Relaxed structures: HfTaS3Se

In HfTaS3Se, every Hf atom was replaced by Ti, Nb, Sn or W. Each began in the structure of HfTaS3Se, and the atoms and the lattice relaxed within its symmetry.

HfTaS3Se (P3m1), relaxed in r2SCAN+rVV10 (our DFT code):
{"group": "P3m1", "cell": {"a": 3.533, "c": 11.958}, "sites": [["Hf", "1a", 0, 0, 0.4916], ["S", "1b", "1/3", "2/3", 0.1234], ["S", "1c", "2/3", "1/3", 0.3695], ["S", "1c", "2/3", "1/3", 0.8819], ["Se", "1b", "1/3", "2/3", 0.6311], ["Ta", "1a", 0, 0, 0.0026]]}

HfTaS3Se (P3m1), relaxed in rVV10 (our DFT code):
{"group": "P3m1", "cell": {"a": 3.574, "c": 11.936}, "sites": [["Hf", "1a", 0, 0, 0.4908], ["S", "1b", "1/3", "2/3", 0.1254], ["S", "1c", "2/3", "1/3", 0.3674], ["S", "1c", "2/3", "1/3", 0.8802], ["Se", "1b", "1/3", "2/3", 0.6334], ["Ta", "1a", 0, 0, 0.0028]]}

HfTaS3Se (P3m1), relaxed in LDA (VASP):
{"group": "P3m1", "cell": {"a": 3.45, "c": 11.548}, "sites": [["Hf", "1a", 0, 0, 0.4912], ["S", "1b", "1/3", "2/3", 0.1298], ["S", "1c", "2/3", "1/3", 0.3634], ["S", "1c", "2/3", "1/3", 0.8754], ["Se", "1b", "1/3", "2/3", 0.6376], ["Ta", "1a", 0, 0, 0.0026]]}

TiTaS3Se (P3m1), relaxed in rVV10 (our DFT code):
{"group": "P3m1", "cell": {"a": 3.453, "c": 11.899}, "sites": [["S", "1b", "1/3", "2/3", 0.1317], ["S", "1c", "2/3", "1/3", 0.373], ["S", "1c", "2/3", "1/3", 0.8765], ["Se", "1b", "1/3", "2/3", 0.6265], ["Ta", "1a", 0, 0, 0.0041], ["Ti", "1a", 0, 0, 0.4881]]}

TiTaS3Se (P3m1), relaxed in LDA (VASP):
{"group": "P3m1", "cell": {"a": 3.333, "c": 11.443}, "sites": [["S", "1b", "1/3", "2/3", 0.1371], ["S", "1c", "2/3", "1/3", 0.3684], ["S", "1c", "2/3", "1/3", 0.8709], ["Se", "1b", "1/3", "2/3", 0.631], ["Ta", "1a", 0, 0, 0.0039], ["Ti", "1a", 0, 0, 0.4888]]}

NbTaS3Se (P3m1), relaxed in r2SCAN+rVV10 (our DFT code):
{"group": "P3m1", "cell": {"a": 3.397, "c": 12.055}, "sites": [["Nb", "1a", 0, 0, 0.4907], ["S", "1b", "1/3", "2/3", 0.1288], ["S", "1c", "2/3", "1/3", 0.3662], ["S", "1c", "2/3", "1/3", 0.8788], ["Se", "1b", "1/3", "2/3", 0.6317], ["Ta", "1a", 0, 0, 0.0039]]}

NbTaS3Se (P3m1), relaxed in rVV10 (our DFT code):
{"group": "P3m1", "cell": {"a": 3.435, "c": 12.079}, "sites": [["Nb", "1a", 0, 0, 0.49], ["S", "1b", "1/3", "2/3", 0.1305], ["S", "1c", "2/3", "1/3", 0.3643], ["S", "1c", "2/3", "1/3", 0.8773], ["Se", "1b", "1/3", "2/3", 0.6338], ["Ta", "1a", 0, 0, 0.004]]}

NbTaS3Se (P3m1), relaxed in LDA (VASP):
{"group": "P3m1", "cell": {"a": 3.317, "c": 11.633}, "sites": [["Nb", "1a", 0, 0, 0.4903], ["S", "1b", "1/3", "2/3", 0.1358], ["S", "1c", "2/3", "1/3", 0.3595], ["S", "1c", "2/3", "1/3", 0.8722], ["Se", "1b", "1/3", "2/3", 0.6381], ["Ta", "1a", 0, 0, 0.004]]}

SnTaS3Se (P3m1), relaxed in rVV10 (our DFT code):
{"group": "P3m1", "cell": {"a": 3.623, "c": 11.937}, "sites": [["S", "1b", "1/3", "2/3", 0.1243], ["S", "1c", "2/3", "1/3", 0.3631], ["S", "1c", "2/3", "1/3", 0.8828], ["Se", "1b", "1/3", "2/3", 0.6341], ["Sn", "1a", 0, 0, 0.4919], ["Ta", "1a", 0, 0, 0.0038]]}

SnTaS3Se (P3m1), relaxed in LDA (VASP):
{"group": "P3m1", "cell": {"a": 3.512, "c": 11.56}, "sites": [["S", "1b", "1/3", "2/3", 0.128], ["S", "1c", "2/3", "1/3", 0.3607], ["S", "1c", "2/3", "1/3", 0.8788], ["Se", "1b", "1/3", "2/3", 0.6368], ["Sn", "1a", 0, 0, 0.4922], ["Ta", "1a", 0, 0, 0.0036]]}

WTaS3Se (P3m1), unstable to distortion according to a learned potential, relaxed in r2SCAN+rVV10 (our DFT code):
{"group": "P3m1", "cell": {"a": 3.323, "c": 12.142}, "sites": [["S", "1b", "1/3", "2/3", 0.131], ["S", "1c", "2/3", "1/3", 0.3686], ["S", "1c", "2/3", "1/3", 0.8775], ["Se", "1b", "1/3", "2/3", 0.6288], ["Ta", "1a", 0, 0, 0.0044], ["W", "1a", 0, 0, 0.4898]]}

WTaS3Se (P3m1), unstable to distortion according to a learned potential, relaxed in rVV10 (our DFT code):
{"group": "P3m1", "cell": {"a": 3.364, "c": 12.17}, "sites": [["S", "1b", "1/3", "2/3", 0.1325], ["S", "1c", "2/3", "1/3", 0.3663], ["S", "1c", "2/3", "1/3", 0.876], ["Se", "1b", "1/3", "2/3", 0.6314], ["Ta", "1a", 0, 0, 0.0045], ["W", "1a", 0, 0, 0.4892]]}

WTaS3Se (P3m1), unstable to distortion according to a learned potential, relaxed in LDA (VASP):
{"group": "P3m1", "cell": {"a": 3.256, "c": 11.765}, "sites": [["S", "1b", "1/3", "2/3", 0.1372], ["S", "1c", "2/3", "1/3", 0.3618], ["S", "1c", "2/3", "1/3", 0.8722], ["Se", "1b", "1/3", "2/3", 0.6349], ["Ta", "1a", 0, 0, 0.0049], ["W", "1a", 0, 0, 0.489]]}

TiTaS3Se (P3m1), held on the lattice of HfTaS3Se, relaxed in r2SCAN+rVV10 (our DFT code):
{"group": "P3m1", "cell": {"a": 3.533, "c": 11.955}, "sites": [["S", "1b", "1/3", "2/3", 0.1247], ["S", "1c", "2/3", "1/3", 0.3792], ["S", "1c", "2/3", "1/3", 0.8827], ["Se", "1b", "1/3", "2/3", 0.6206], ["Ta", "1a", 0, 0, 0.0037], ["Ti", "1a", 0, 0, 0.4892]]}

TiTaS3Se (P3m1), held on the lattice of HfTaS3Se, relaxed in rVV10 (our DFT code):
{"group": "P3m1", "cell": {"a": 3.574, "c": 11.936}, "sites": [["S", "1b", "1/3", "2/3", 0.1267], ["S", "1c", "2/3", "1/3", 0.3777], ["S", "1c", "2/3", "1/3", 0.8809], ["Se", "1b", "1/3", "2/3", 0.6229], ["Ta", "1a", 0, 0, 0.0038], ["Ti", "1a", 0, 0, 0.488]]}

TiTaS3Se (P3m1), held on the lattice of HfTaS3Se, relaxed in LDA (VASP):
{"group": "P3m1", "cell": {"a": 3.451, "c": 11.546}, "sites": [["S", "1b", "1/3", "2/3", 0.1312], ["S", "1c", "2/3", "1/3", 0.3742], ["S", "1c", "2/3", "1/3", 0.8761], ["Se", "1b", "1/3", "2/3", 0.6262], ["Ta", "1a", 0, 0, 0.0036], ["Ti", "1a", 0, 0, 0.4887]]}
